Crystal record: Ta3Nb3P4N2 (P1)

This crystal was modelled from TaNbP2 (C2; itself made from NbP by substitution) by replacing 33.3% of the P by N in an ordered pattern.

Structure relaxed by PBEsol in the program VASP. Relaxed separately: the machine-learned potential PET-OMat-S.

Computing times, on virtual CPUs of a shared server
Method | k-points | One run
PBEsol (VASP) | 8×8×5 | 5.7 min on 12 CPUs
PET-OMat-S | n/a | under 1 s on 1 CPU
One run is the wall time to compute the 12-atom cell from scratch, at fixed geometry with those k-points, plus any analysis of its bands, orbitals and charges, which differs between methods.

The formation energy's elemental references include orthorhombic P.

The crystal is triclinic (P1). Its primitive cell in fractional coordinates:
a, b, c = 5.98, 5.962, 7.098 Å; α, β, γ = 96.82°, 96.95°, 135.68°
N 0.5824 0.0814 0.6627
N 0.3359 0.3373 0.1713
P 0.9944 0.9932 0.5121
P 0.8971 0.3957 0.3208
P 0.2707 0.7683 0.0117
P 0.6743 0.6722 0.8219
Nb 0.9095 0.7611 0.1671
Nb 0.8514 0.1748 0.9879
Nb 0.278 0.1022 0.8453
Ta 0.1587 0.5117 0.6663
Ta 0.5619 0.3856 0.487
Ta 0.4899 0.8124 0.346

Ta has 2 N at 2.34 to 2.40 and 4 P at 2.41 to 2.52 Å; Nb has 2 N at 2.39 to 2.42 and 4 P at 2.41 to 2.52 Å.

Method | Formation energy (eV/atom) | Volume per atom (Å³) | Bulk modulus (GPa)
PBEsol | −0.889 | 13.97 | n/a
PET-OMat-S | −0.744 | 14.48 | 218

It has no band gap in PBEsol.

At 0 K, PET-OMat-S finds no imaginary vibration in a supercell of 48 atoms. Its PBEsol energy of mixing from TaNbP2 and TaNbN2 in the C2 structure is +268 meV/atom.